Relaxed structures: GaAl3PAs3

In GaAl3PAs3, one Ga atom in 4 was replaced by Zn, In or Hg. All runs used one cell of 32 atoms, in which the atoms and the lattice relaxed.

GaAl3PAs3 (Pmm2), relaxed in r2SCAN+D3(BJ)-ATM:
{"group": "Pmm2", "cell": {"a": 3.962, "b": 7.926, "c": 5.602}, "sites": [["Al", "1c", 0.5, 0, 0.497], ["Al", "2g", 0, 0.2568, 0.9958], ["As", "1a", 0, 0, 0.7512], ["As", "2h", 0.5, 0.2535, 0.2497], ["Ga", "1d", 0.5, 0.5, 0.5113], ["P", "1b", 0, 0.5, 0.7496]]}

Zn substituting for Ga in GaAl3PAs3 (Pmm2), 1 in 4, relaxed in r2SCAN:
{"group": "Fmm2", "cell": {"a": 15.889, "b": 15.922, "c": 11.232}, "sites": [["Al", "8b", 0.25, 0.25, 0.3735], ["Al", "8d", 0.2492, 0, 0.3716], ["Al", "16e", 0.1205, 0.1257, 0.6222], ["Al", "16e", 0.1219, 0.1238, 0.1235], ["As", "8d", 0.1222, 0, 0.2502], ["As", "8d", 0.1229, 0, 0.7489], ["As", "16e", 0.1232, 0.2495, 0.2501], ["As", "16e", 0.2496, 0.1248, 0.5], ["Ga", "4a", 0, 0, 0.8809], ["Ga", "8c", 0, 0.2497, 0.3825], ["P", "8c", 0, 0.1245, 0.9998], ["P", "8c", 0, 0.1257, 0.4992], ["Zn", "4a", 0, 0, 0.3845]]}

Zn substituting for Ga in GaAl3PAs3 (Pmm2), 1 in 4, relaxed in PBEsol:
{"group": "Fmm2", "cell": {"a": 15.868, "b": 15.89, "c": 11.221}, "sites": [["Al", "8b", 0.25, 0.25, 0.3733], ["Al", "8d", 0.249, 0, 0.371], ["Al", "16e", 0.1202, 0.1257, 0.622], ["Al", "16e", 0.1217, 0.1237, 0.1234], ["As", "8d", 0.1212, 0, 0.251], ["As", "8d", 0.1226, 0, 0.749], ["As", "16e", 0.1229, 0.2495, 0.2502], ["As", "16e", 0.2496, 0.1248, 0.5002], ["Ga", "4a", 0, 0, 0.8812], ["Ga", "8c", 0, 0.2497, 0.3828], ["P", "8c", 0, 0.1245, 0.9995], ["P", "8c", 0, 0.1252, 0.4984], ["Zn", "4a", 0, 0, 0.3853]]}

Zn substituting for Ga in GaAl3PAs3 (Pmm2), 1 in 4, relaxed in r2SCAN+D3(BJ)-ATM:
{"group": "Fmm2", "cell": {"a": 15.831, "b": 15.865, "c": 11.191}, "sites": [["Al", "8b", 0.25, 0.25, 0.3735], ["Al", "8d", 0.2492, 0, 0.3716], ["Al", "16e", 0.1205, 0.1256, 0.6221], ["Al", "16e", 0.1219, 0.1238, 0.1235], ["As", "8d", 0.1221, 0, 0.2503], ["As", "8d", 0.1229, 0, 0.7489], ["As", "16e", 0.1232, 0.2496, 0.2501], ["As", "16e", 0.2497, 0.1248, 0.5001], ["Ga", "4a", 0, 0, 0.8809], ["Ga", "8c", 0, 0.2497, 0.3825], ["P", "8c", 0, 0.1245, 0.9997], ["P", "8c", 0, 0.1256, 0.499], ["Zn", "4a", 0, 0, 0.3846]]}

Zn substituting for Ga in GaAl3PAs3 (Pmm2), 1 in 4, relaxed in HSE06:
{"group": "Fmm2", "cell": {"a": 15.877, "b": 15.928, "c": 11.286}, "sites": [["Al", "8b", 0.25, 0.25, 0.1232], ["Al", "8d", 0.2489, 0, 0.1219], ["Al", "16e", 0.1205, 0.1259, 0.3726], ["Al", "16e", 0.1219, 0.124, 0.873], ["As", "8d", 0.1224, 0, 0.9989], ["As", "8d", 0.1231, 0, 0.4989], ["As", "16e", 0.1232, 0.2494, 0.0001], ["As", "16e", 0.2494, 0.125, 0.2498], ["Ga", "4a", 0, 0, 0.6313], ["Ga", "8c", 0, 0.2497, 0.1327], ["P", "8c", 0, 0.1246, 0.7498], ["P", "8c", 0, 0.1261, 0.2503], ["Zn", "4a", 0, 0, 0.1355]]}

In substituting for Ga in GaAl3PAs3 (Pmm2), 1 in 4, relaxed in r2SCAN:
{"group": "Fmm2", "cell": {"a": 15.973, "b": 15.991, "c": 11.296}, "sites": [["Al", "8b", 0.25, 0.25, 0.3737], ["Al", "8d", 0.2481, 0, 0.8732], ["Al", "16e", 0.1224, 0.1264, 0.625], ["Al", "16e", 0.1227, 0.1258, 0.121], ["As", "8d", 0.1222, 0, 0.7492], ["As", "8d", 0.1301, 0, 0.2426], ["As", "16e", 0.1237, 0.2492, 0.251], ["As", "16e", 0.2493, 0.1253, 0.4994], ["Ga", "4a", 0, 0, 0.8805], ["Ga", "8c", 0, 0.2476, 0.881], ["In", "4a", 0, 0, 0.381], ["P", "8c", 0, 0.1238, 0.0002], ["P", "8c", 0, 0.1324, 0.5067]]}

In substituting for Ga in GaAl3PAs3 (Pmm2), 1 in 4, relaxed in PBEsol:
{"group": "Fmm2", "cell": {"a": 15.954, "b": 15.97, "c": 11.282}, "sites": [["Al", "8b", 0.25, 0.25, 0.3735], ["Al", "8d", 0.2481, 0, 0.8731], ["Al", "16e", 0.1222, 0.1264, 0.6249], ["Al", "16e", 0.1224, 0.1259, 0.1208], ["As", "8d", 0.122, 0, 0.7493], ["As", "8d", 0.1298, 0, 0.2427], ["As", "16e", 0.1234, 0.2492, 0.2511], ["As", "16e", 0.2493, 0.1253, 0.4996], ["Ga", "4a", 0, 0, 0.8808], ["Ga", "8c", 0, 0.2476, 0.8813], ["In", "4a", 0, 0, 0.3813], ["P", "8c", 0, 0.1238, 0.9998], ["P", "8c", 0, 0.1323, 0.5063]]}

In substituting for Ga in GaAl3PAs3 (Pmm2), 1 in 4, relaxed in r2SCAN+D3(BJ)-ATM:
{"group": "Fmm2", "cell": {"a": 15.916, "b": 15.934, "c": 11.255}, "sites": [["Al", "8b", 0.25, 0.25, 0.3737], ["Al", "8d", 0.2481, 0, 0.8732], ["Al", "16e", 0.1224, 0.1264, 0.625], ["Al", "16e", 0.1227, 0.1258, 0.1209], ["As", "8d", 0.1222, 0, 0.7492], ["As", "8d", 0.1301, 0, 0.2426], ["As", "16e", 0.1236, 0.2491, 0.251], ["As", "16e", 0.2493, 0.1253, 0.4994], ["Ga", "4a", 0, 0, 0.8806], ["Ga", "8c", 0, 0.2476, 0.881], ["In", "4a", 0, 0, 0.381], ["P", "8c", 0, 0.1238, 0.0001], ["P", "8c", 0, 0.1325, 0.5067]]}

In substituting for Ga in GaAl3PAs3 (Pmm2), 1 in 4, relaxed in HSE06:
{"group": "Fmm2", "cell": {"a": 15.986, "b": 16.004, "c": 11.306}, "sites": [["Al", "8b", 0.25, 0.25, 0.3735], ["Al", "8d", 0.2481, 0, 0.873], ["Al", "16e", 0.1224, 0.1264, 0.6249], ["Al", "16e", 0.1227, 0.1258, 0.1209], ["As", "8d", 0.1223, 0, 0.7492], ["As", "8d", 0.1299, 0, 0.2428], ["As", "16e", 0.1237, 0.2492, 0.2509], ["As", "16e", 0.2493, 0.1253, 0.4993], ["Ga", "4a", 0, 0, 0.8808], ["Ga", "8c", 0, 0.2477, 0.8813], ["In", "4a", 0, 0, 0.3811], ["P", "8c", 0, 0.1238, 0.0005], ["P", "8c", 0, 0.1321, 0.5068]]}

Hg substituting for Ga in GaAl3PAs3 (Pmm2), 1 in 4, relaxed in r2SCAN:
{"group": "Fmm2", "cell": {"a": 15.945, "b": 16.017, "c": 11.278}, "sites": [["Al", "8b", 0.25, 0.25, 0.3736], ["Al", "8d", 0.249, 0, 0.8721], ["Al", "16e", 0.1218, 0.1266, 0.6241], ["Al", "16e", 0.1224, 0.1251, 0.1216], ["As", "8d", 0.122, 0, 0.7484], ["As", "8d", 0.129, 0, 0.2427], ["As", "16e", 0.1236, 0.2489, 0.251], ["As", "16e", 0.2492, 0.1252, 0.4989], ["Ga", "4a", 0, 0, 0.8808], ["Ga", "8c", 0, 0.2477, 0.8818], ["Hg", "4a", 0, 0, 0.3882], ["P", "8c", 0, 0.1233, 0.9997], ["P", "8c", 0, 0.1335, 0.506]]}

Hg substituting for Ga in GaAl3PAs3 (Pmm2), 1 in 4, relaxed in PBEsol:
{"group": "Fmm2", "cell": {"a": 15.923, "b": 15.991, "c": 11.26}, "sites": [["Al", "8b", 0.25, 0.25, 0.3734], ["Al", "8d", 0.249, 0, 0.8718], ["Al", "16e", 0.1215, 0.1265, 0.624], ["Al", "16e", 0.1223, 0.125, 0.1215], ["As", "8d", 0.1218, 0, 0.7485], ["As", "8d", 0.1281, 0, 0.2436], ["As", "16e", 0.1232, 0.2489, 0.2511], ["As", "16e", 0.2492, 0.1252, 0.4991], ["Ga", "4a", 0, 0, 0.881], ["Ga", "8c", 0, 0.2476, 0.8823], ["Hg", "4a", 0, 0, 0.3884], ["P", "8c", 0, 0.1233, 0.9994], ["P", "8c", 0, 0.1329, 0.5049]]}

Hg substituting for Ga in GaAl3PAs3 (Pmm2), 1 in 4, relaxed in r2SCAN+D3(BJ)-ATM:
{"group": "Fmm2", "cell": {"a": 15.887, "b": 15.96, "c": 11.236}, "sites": [["Al", "8b", 0.25, 0.25, 0.3737], ["Al", "8d", 0.249, 0, 0.872], ["Al", "16e", 0.1218, 0.1265, 0.6241], ["Al", "16e", 0.1224, 0.1251, 0.1216], ["As", "8d", 0.122, 0, 0.7484], ["As", "8d", 0.1289, 0, 0.2427], ["As", "16e", 0.1236, 0.2489, 0.251], ["As", "16e", 0.2492, 0.1251, 0.499], ["Ga", "4a", 0, 0, 0.8808], ["Ga", "8c", 0, 0.2476, 0.8817], ["Hg", "4a", 0, 0, 0.3884], ["P", "8c", 0, 0.1233, 0.9996], ["P", "8c", 0, 0.1336, 0.5059]]}
